Relaxed structures: Fe3O4

In Fe3O4, one Fe atom in 12 (4-fold site) was replaced by Cl or Zr. All runs used one cell of 28 atoms, in which the atoms and the lattice relaxed.

Cl substituting for Fe (4-fold site) in Fe3O4 (Fd-3m), 1 in 12, spin-polarized, relaxed in r2SCAN:
28
Lattice="0 6.0064 0 6.064 0 0 0 0 -8.5681" pbc="T T T"
Fe 6.062 3.07 -8.519
O 1.454 4.501 -8.479
O 4.606 4.501 -8.479
Fe 6.062 5.932 -8.519
Cl 3.03 1.498 -8.404
O 6.062 3.102 -6.453
O 6.062 5.9 -6.453
Fe 1.57 4.501 -6.356
Fe 4.49 4.501 -6.356
O 3.03 3.204 -6.179
O 3.03 5.798 -6.179
Fe 6.062 1.498 -5.371
Fe 3.03 2.997 -4.281
O 1.564 4.501 -4.282
O 4.495 4.501 -4.282
Fe 3.03 6.005 -4.281
O 1.564 1.498 -4.188
O 4.496 1.498 -4.188
Fe 6.062 4.501 -3.184
O 3.03 0.037 -2.262
O 3.03 2.959 -2.262
Fe 1.501 1.498 -2.151
Fe 4.559 1.498 -2.151
O 6.062 0.053 -2.072
O 6.062 2.943 -2.072
Fe 3.03 4.501 -1.061
O 1.189 1.498 -0.095
O 4.87 1.498 -0.095

Zr substituting for Fe (4-fold site) in Fe3O4 (Fd-3m), 1 in 12, spin-polarized, relaxed in r2SCAN:
{"group": "C2", "cell": {"a": 8.502, "b": 8.507, "c": 8.498, "beta": 90.01}, "sites": [["Fe", "2a", 0, 0.7507, 0], ["Fe", "4c", 0.1181, 0.8692, 0.6317], ["Fe", "4c", 0.1182, 0.6328, 0.3681], ["Fe", "4c", 0.1247, 0.126, 0.8829], ["Fe", "4c", 0.125, 0.3757, 0.1171], ["Fe", "4c", 0.25, 0.0011, 0.2495], ["O", "4c", 0.1176, 0.3685, 0.8768], ["O", "4c", 0.1179, 0.1332, 0.1232], ["O", "4c", 0.1226, 0.8732, 0.3856], ["O", "4c", 0.1227, 0.6285, 0.614], ["O", "4c", 0.1319, 0.6189, 0.1297], ["O", "4c", 0.132, 0.8829, 0.8705], ["O", "4c", 0.1336, 0.1169, 0.6355], ["O", "4c", 0.1339, 0.3849, 0.3644], ["Zr", "2b", 0, 0.2511, 0.5]]}

Zr substituting for Fe (4-fold site) in Fe3O4 (Fd-3m), 1 in 12, spin-polarized, relaxed in PBEsol:
{"group": "C2", "cell": {"a": 8.458, "b": 8.459, "c": 8.482, "beta": 90.01}, "sites": [["Fe", "2b", 0, 0.9974, 0.5], ["Fe", "4c", 0.119, 0.1165, 0.129], ["Fe", "4c", 0.119, 0.8784, 0.871], ["Fe", "4c", 0.126, 0.3714, 0.3823], ["Fe", "4c", 0.126, 0.6234, 0.6176], ["Fe", "4c", 0.25, 0.7475, 0.2532], ["O", "4c", 0.1168, 0.6143, 0.3772], ["O", "4c", 0.1168, 0.3806, 0.6227], ["O", "4c", 0.1222, 0.8752, 0.1166], ["O", "4c", 0.1222, 0.1196, 0.8833], ["O", "4c", 0.1318, 0.1292, 0.3704], ["O", "4c", 0.1318, 0.8656, 0.6296], ["O", "4c", 0.1344, 0.3631, 0.135], ["O", "4c", 0.1345, 0.6319, 0.865], ["Zr", "2a", 0, 0.4976, 0]]}
